Computed properties of Sc2Ag2Cu2InSn (P-4m2)

Sc2Ag2Cu2InSn was modelled from ScAgCuIn (F-43m) by making a 1 + 1 superlattice of In and Ga (001) planes, then replacing Ga by Sn.

Method
We optimised the atoms and lattice with plane-wave r2SCAN, keeping the symmetry. For comparison we relaxed it with the hybrid HSE06 and PBEsol.

Computing times, on virtual CPUs of a shared AMD EPYC server
Method | k-points | One run
r2SCAN | 8×8×6 | 1.8 min on 1 CPU
PBEsol | 8×8×6 | 75 s on 1 CPU
r2SCAN+SOC | 8×8×6 | 2.1 min on 2 CPUs
HSE06 | 7×7×5 | 70 s on 6 CPUs
One run is the wall time to compute the 8-atom cell from scratch, at fixed geometry with those k-points, plus any analysis of its bands, orbitals and charges, which differs between methods.

HSE06 tends to make a metal's bands too wide and its moments too large, so a GGA is often nearer to measurement. The density of states is a broadened average over interpolated bands, and can be 20% or more from the value at the Fermi level itself.

Structure
data_Sc2Ag2Cu2InSn
_symmetry_space_group_name_H-M 'P-4m2'
_symmetry_Int_Tables_number 115
_cell_length_a 4.669
_cell_length_b 4.669
_cell_length_c 6.511
_cell_angle_alpha 90
_cell_angle_beta 90
_cell_angle_gamma 90
loop_
_atom_site_label
_atom_site_fract_x
_atom_site_fract_y
_atom_site_fract_z
Sc1 0 0 0
Sc2 0.5 0.5 0.5
Cu1 0.5 0 0.2521
Ag1 0 0.5 0.253
Sn1 0.5 0.5 0
In1 0 0 0.5

Properties
Property | Method and value
Formation energy (eV/atom) | r2SCAN gives −0.315, HSE06 gives −0.350, PBEsol gives −0.342
Volume per atom (Å³) | r2SCAN gives 17.74, HSE06 gives 17.99, PBEsol gives 17.32
Bulk modulus (GPa) | r2SCAN gives 102, HSE06 gives 96, PBEsol gives 106
Density of states at E_F (states/eV per atom) | r2SCAN gives 0.22, HSE06 gives 0.20, PBEsol gives 0.24
Shear modulus (GPa) | r2SCAN gives 34, PBEsol gives 35
Debye temperature from elasticity (K) | r2SCAN gives 269, PBEsol gives 271

It has no band gap in r2SCAN. It has none in HSE06 either.

Stability
At 0 K, PBEsol finds no imaginary vibration at the zone centre.